Relaxed structures: NiSi2

In NiSi2, one Ni atom in 8 was replaced by Na, Rh or Re. All runs used one cell of 24 atoms, in which the atoms and the lattice relaxed.

NiSi2 (Fm-3m), relaxed in rMS-RPBEl (VASP):
{"group": "Fm-3m", "cell": {"a": 5.408}, "sites": [["Ni", "4a", 0, 0, 0], ["Si", "8c", 0.25, 0.25, 0.25]]}

Na substituting for Ni in NiSi2 (Fm-3m), 1 in 8, relaxed in r2SCAN (our DFT code):
{"group": "I-42m", "cell": {"a": 7.666, "c": 11.26}, "sites": [["Na", "2b", 0, 0, 0.5], ["Ni", "2a", 0, 0, 0], ["Ni", "4c", 0, 0.5, 0], ["Ni", "8i", 0.2161, 0.2161, 0.7282], ["Si", "16j", 0.0136, 0.2479, 0.1258], ["Si", "16j", 0.0451, 0.2689, 0.3631]]}

Na substituting for Ni in NiSi2 (Fm-3m), 1 in 8, relaxed in PBEsol (our DFT code):
{"group": "I-42m", "cell": {"a": 7.677, "c": 11.199}, "sites": [["Na", "2b", 0, 0, 0.5], ["Ni", "2a", 0, 0, 0], ["Ni", "4c", 0, 0.5, 0], ["Ni", "8i", 0.2158, 0.2158, 0.7286], ["Si", "16j", 0.0141, 0.2479, 0.1256], ["Si", "16j", 0.0441, 0.2692, 0.3638]]}

Na substituting for Ni in NiSi2 (Fm-3m), 1 in 8, relaxed in rMS-RPBEl (VASP):
{"group": "I-42m", "cell": {"a": 7.679, "c": 11.332}, "sites": [["Na", "2b", 0, 0, 0.5], ["Ni", "2a", 0, 0, 0], ["Ni", "4c", 0, 0.5, 0], ["Ni", "8i", 0.2143, 0.2143, 0.7266], ["Si", "16j", 0.014, 0.2473, 0.1261], ["Si", "16j", 0.0473, 0.2704, 0.3629]]}

Na substituting for Ni in NiSi2 (Fm-3m), 1 in 8, relaxed in r2SCAN+rVV10 (our DFT code):
{"group": "I-42m", "cell": {"a": 7.655, "c": 11.221}, "sites": [["Na", "2b", 0, 0, 0.5], ["Ni", "2a", 0, 0, 0], ["Ni", "4c", 0, 0.5, 0], ["Ni", "8i", 0.2158, 0.2158, 0.7285], ["Si", "16j", 0.0139, 0.2479, 0.1257], ["Si", "16j", 0.0449, 0.2689, 0.3634]]}

Na substituting for Ni in NiSi2 (Fm-3m), 1 in 8, relaxed in HSE06 (our DFT code):
{"group": "I-42m", "cell": {"a": 7.641, "c": 11.297}, "sites": [["Na", "2b", 0, 0, 0.5], ["Ni", "2a", 0, 0, 0], ["Ni", "4c", 0, 0.5, 0], ["Ni", "8i", 0.2169, 0.2169, 0.7258], ["Si", "16j", 0.0119, 0.247, 0.1261], ["Si", "16j", 0.046, 0.2692, 0.363]]}

Rh substituting for Ni in NiSi2 (Fm-3m), 1 in 8, relaxed in r2SCAN (our DFT code):
{"group": "Fm-3m", "cell": {"a": 10.832}, "sites": [["Ni", "4b", 0, 0, 0.5], ["Ni", "24d", 0, 0.25, 0.25], ["Rh", "4a", 0, 0, 0], ["Si", "32f", 0.1254, 0.1254, 0.3746], ["Si", "32f", 0.1276, 0.1276, 0.1276]]}

Rh substituting for Ni in NiSi2 (Fm-3m), 1 in 8, relaxed in PBEsol (our DFT code):
{"group": "Fm-3m", "cell": {"a": 10.838}, "sites": [["Ni", "4b", 0, 0, 0.5], ["Ni", "24d", 0, 0.25, 0.25], ["Rh", "4a", 0, 0, 0], ["Si", "32f", 0.1254, 0.1254, 0.3746], ["Si", "32f", 0.1276, 0.1276, 0.1276]]}

Rh substituting for Ni in NiSi2 (Fm-3m), 1 in 8, relaxed in rMS-RPBEl (VASP):
{"group": "Fm-3m", "cell": {"a": 10.872}, "sites": [["Ni", "4b", 0, 0, 0.5], ["Ni", "24d", 0, 0.25, 0.25], ["Rh", "4a", 0, 0, 0], ["Si", "32f", 0.1254, 0.1254, 0.3746], ["Si", "32f", 0.1277, 0.1277, 0.1277]]}

Rh substituting for Ni in NiSi2 (Fm-3m), 1 in 8, relaxed in r2SCAN+rVV10 (our DFT code):
{"group": "Fm-3m", "cell": {"a": 10.812}, "sites": [["Ni", "4b", 0, 0, 0.5], ["Ni", "24d", 0, 0.25, 0.25], ["Rh", "4a", 0, 0, 0], ["Si", "32f", 0.1254, 0.1254, 0.3746], ["Si", "32f", 0.1276, 0.1276, 0.1276]]}

Rh substituting for Ni in NiSi2 (Fm-3m), 1 in 8, relaxed in HSE06 (our DFT code):
{"group": "Fm-3m", "cell": {"a": 10.812}, "sites": [["Ni", "4b", 0, 0, 0.5], ["Ni", "24d", 0, 0.25, 0.25], ["Rh", "4a", 0, 0, 0], ["Si", "32f", 0.1255, 0.1255, 0.3745], ["Si", "32f", 0.1275, 0.1275, 0.1275]]}

Re substituting for Ni in NiSi2 (Fm-3m), 1 in 8, relaxed in r2SCAN (our DFT code):
{"group": "Fm-3m", "cell": {"a": 10.859}, "sites": [["Ni", "4b", 0, 0, 0.5], ["Ni", "24d", 0, 0.25, 0.25], ["Re", "4a", 0, 0, 0], ["Si", "32f", 0.1259, 0.1259, 0.3741], ["Si", "32f", 0.1277, 0.1277, 0.1277]]}

Re substituting for Ni in NiSi2 (Fm-3m), 1 in 8, relaxed in PBEsol (our DFT code):
{"group": "Fm-3m", "cell": {"a": 10.866}, "sites": [["Ni", "4b", 0, 0, 0.5], ["Ni", "24d", 0, 0.25, 0.25], ["Re", "4a", 0, 0, 0], ["Si", "32f", 0.1258, 0.1258, 0.3742], ["Si", "32f", 0.1279, 0.1279, 0.1279]]}

Re substituting for Ni in NiSi2 (Fm-3m), 1 in 8, relaxed in rMS-RPBEl (VASP):
{"group": "Fm-3m", "cell": {"a": 10.9}, "sites": [["Ni", "4b", 0, 0, 0.5], ["Ni", "24d", 0, 0.25, 0.25], ["Re", "4a", 0, 0, 0], ["Si", "32f", 0.1259, 0.1259, 0.3741], ["Si", "32f", 0.128, 0.128, 0.128]]}

Re substituting for Ni in NiSi2 (Fm-3m), 1 in 8, relaxed in r2SCAN+rVV10 (our DFT code):
{"group": "Fm-3m", "cell": {"a": 10.84}, "sites": [["Ni", "4b", 0, 0, 0.5], ["Ni", "24d", 0, 0.25, 0.25], ["Re", "4a", 0, 0, 0], ["Si", "32f", 0.1258, 0.1258, 0.3742], ["Si", "32f", 0.1278, 0.1278, 0.1278]]}

Re substituting for Ni in NiSi2 (Fm-3m), 1 in 8, relaxed in HSE06 (our DFT code):
{"group": "Fm-3m", "cell": {"a": 10.841}, "sites": [["Ni", "4b", 0, 0, 0.5], ["Ni", "24d", 0, 0.25, 0.25], ["Re", "4a", 0, 0, 0], ["Si", "32f", 0.126, 0.126, 0.374], ["Si", "32f", 0.1276, 0.1276, 0.1276]]}
